Bi2PbTiO6 (Pmm2)

This crystal was built from Sc2PbSnO6 (Pmm2; itself made from BiFeO3 by substitution) by replacing Sc by Bi, then replacing Sn by Ti.

Structure relaxed by PBEsol in the program VASP. Also run on that structure: the hybrid PBE0 (VASP). Relaxed separately: the machine-learned potential MACE-MPA-0 and SCAN (VASP).

Computing times, on virtual CPUs of a shared server
Method | k-points | One run
PBEsol (VASP) | 7×3×4 | 3.1 min on 1 CPU
SCAN (VASP) | 7×3×4 | 2.7 min on 2 CPUs
PBE0 (VASP) | 4×2×3 | 6.1 min on 6 CPUs
MACE-MPA-0 | n/a | under 1 s on 1 CPU
One run is the wall time to compute the 10-atom cell from scratch, at fixed geometry with those k-points, plus any analysis of its bands, orbitals and charges, which differs between methods.

A machine-learned potential finds that this structure, once disturbed, distorts and gains at least 70 meV per atom. Spin-orbit coupling is left out of the properties listed below, though the crystal holds Bi and Pb.

Property | PBEsol | PBE0 | MACE-MPA-0 | SCAN
Band gap (eV) | 1.28 | 3.11 | n/a | 1.55
Formation energy (eV/atom) | −1.695 | n/a | −1.803 | −1.750
Volume per atom (Å³) | 16.82 | n/a | 18.60 | 16.80
Harmonic-mean electron mass (m_e) | 0.549 | n/a | n/a | 0.567

In PBEsol the gap is indirect; the valence edge is mainly O p.

At 0 K, MACE-MPA-0 finds it unstable, with imaginary vibration at the zone centre (down to 161i cm⁻¹).

The crystal is orthorhombic (Pmm2). Its primitive cell in POSCAR format:
Bi2PbTiO6
1.0
3.6571 0 0
0 7.709 0
0 0 5.9657
O Bi Ti Pb
6 2 1 1
Direct
0 0 0.2843
0 0.239 0.6857
0.5 0 0.7005
0 0.5 0.0294
0 0.761 0.6857
0.5 0.5 0.6852
0.5 0.2797 0.9113
0.5 0.7203 0.9113
0 0 0.5698
0 0.5 0.453

Ti has 5 O at 1.70 to 1.99 Å; Bi has 6 O at 2.17 to 2.59 Å; Pb has 5 O at 2.29 to 2.53 Å.